Relaxed structures: MoRu2Al

The outermost plane of Ru on both faces of a (110) film of MoRu2Al was replaced by Co, Cu or Pt. The film has 16 atoms in its cell. They relaxed, at the in-plane lattice that an earlier step gave it.

A (110) film of MoRu2Al, about 8 Å thick, relaxed in PBEsol:
16
Lattice="6.2622 0 0 0 4.1896 0 0 0 19.2844" pbc="T T F"
Al 3.131 0 6.285
Ru 1.58 2.095 6.568
Ru 4.682 2.095 6.568
Mo 0 0 6.696
Al 3.131 2.095 8.534
Ru 1.683 0 8.587
Ru 4.579 0 8.587
Mo 0 2.095 8.679
Mo 0 0 10.605
Al 3.131 0 10.75
Ru 1.683 2.095 10.698
Ru 4.579 2.095 10.698
Mo 0 2.095 12.588
Ru 1.58 0 12.716
Ru 4.682 0 12.716
Al 3.131 2.095 12.999

A (110) film of MoRu2Al, about 8 Å thick, relaxed in r2SCAN:
16
Lattice="6.2622 0 0 0 4.1896 0 0 0 19.2844" pbc="T T F"
Al 3.131 0 6.283
Ru 1.586 2.095 6.547
Ru 4.676 2.095 6.547
Mo 0 0 6.654
Al 3.131 2.095 8.532
Ru 1.679 0 8.577
Ru 4.583 0 8.577
Mo 0 2.095 8.668
Mo 0 0 10.617
Ru 1.679 2.095 10.708
Ru 4.583 2.095 10.708
Al 3.131 0 10.752
Mo 0 2.095 12.631
Ru 1.586 0 12.738
Ru 4.676 0 12.738
Al 3.131 2.095 13.001

A (110) film of MoRu2Al, about 8 Å thick, with Co for the outermost Ru, spin-polarized, relaxed in PBEsol:
16
Lattice="6.2622 0 0 0 4.1896 0 0 0 19.7166" pbc="T T F"
Al 3.131 0 6.61
Mo 0 0 6.944
Co 1.496 2.095 6.913
Co 4.766 2.095 6.913
Al 3.131 2.095 8.718
Ru 1.683 0 8.799
Ru 4.579 0 8.799
Mo 0 2.095 8.901
Mo 0 0 10.816
Ru 1.683 2.095 10.918
Ru 4.579 2.095 10.918
Al 3.131 0 10.999
Co 1.496 0 12.804
Co 4.766 0 12.804
Mo 0 2.095 12.773
Al 3.131 2.095 13.107

A (110) film of MoRu2Al, about 8 Å thick, with Co for the outermost Ru, spin-polarized, relaxed in r2SCAN (doubtful):
16
Lattice="6.2622 0 0 0 4.1896 0 0 0 19.7166" pbc="T T F"
Al 3.131 0 6.616
Co 1.544 2.095 6.846
Co 4.718 2.095 6.846
Mo 0 0 6.902
Al 3.131 2.095 8.733
Ru 1.669 0 8.8
Ru 4.594 0 8.8
Mo 0 2.095 8.849
Mo 0 0 10.868
Ru 1.669 2.095 10.917
Ru 4.594 2.095 10.917
Al 3.131 0 10.983
Mo 0 2.095 12.814
Co 1.544 0 12.871
Co 4.718 0 12.871
Al 3.131 2.095 13.1

A (110) film of MoRu2Al, about 8 Å thick, with Cu for the outermost Ru, relaxed in PBEsol:
16
Lattice="6.2622 0 0 0 4.1896 0 0 0 19.7166" pbc="T T F"
Al 3.131 0 6.579
Cu 1.742 2.095 6.833
Cu 4.52 2.095 6.833
Mo 0 0 7.026
Ru 1.7 0 8.805
Ru 4.563 0 8.805
Mo 0 2.095 8.831
Al 3.131 2.095 8.827
Mo 0 0 10.886
Al 3.131 0 10.89
Ru 1.7 2.095 10.911
Ru 4.563 2.095 10.911
Mo 0 2.095 12.691
Cu 1.742 0 12.883
Cu 4.52 0 12.883
Al 3.131 2.095 13.137

A (110) film of MoRu2Al, about 8 Å thick, with Cu for the outermost Ru, relaxed in r2SCAN:
16
Lattice="6.2622 0 0 0 4.1896 0 0 0 19.7166" pbc="T T F"
Al 3.131 0 6.579
Cu 1.78 2.095 6.801
Cu 4.482 2.095 6.801
Mo 0 0 6.988
Ru 1.69 0 8.803
Ru 4.572 0 8.803
Mo 0 2.095 8.766
Al 3.131 2.095 8.834
Al 3.131 0 10.882
Ru 1.69 2.095 10.913
Ru 4.572 2.095 10.913
Mo 0 0 10.951
Mo 0 2.095 12.729
Cu 1.78 0 12.915
Cu 4.482 0 12.915
Al 3.131 2.095 13.138

A (110) film of MoRu2Al, about 8 Å thick, with Pt for the outermost Ru, relaxed in PBEsol:
16
Lattice="6.2622 0 0 0 4.1896 0 0 0 19.7166" pbc="T T F"
Al 3.131 0 6.376
Pt 1.697 2.095 6.787
Pt 4.566 2.095 6.787
Mo 0 0 6.977
Ru 1.699 0 8.783
Ru 4.563 0 8.783
Al 3.131 2.095 8.807
Mo 0 2.095 8.932
Mo 0 0 10.785
Al 3.131 0 10.909
Ru 1.699 2.095 10.934
Ru 4.563 2.095 10.934
Mo 0 2.095 12.74
Pt 1.697 0 12.93
Pt 4.566 0 12.93
Al 3.131 2.095 13.341

A (110) film of MoRu2Al, about 8 Å thick, with Pt for the outermost Ru, relaxed in r2SCAN:
16
Lattice="6.2622 0 0 0 4.1896 0 0 0 19.7166" pbc="T T F"
Al 3.131 0 6.366
Pt 1.702 2.095 6.764
Pt 4.56 2.095 6.764
Mo 0 0 6.954
Ru 1.7 0 8.779
Ru 4.562 0 8.779
Al 3.131 2.095 8.798
Mo 0 2.095 8.922
Mo 0 0 10.795
Al 3.131 0 10.918
Ru 1.7 2.095 10.938
Ru 4.562 2.095 10.938
Mo 0 2.095 12.762
Pt 1.702 0 12.952
Pt 4.56 0 12.952
Al 3.131 2.095 13.35
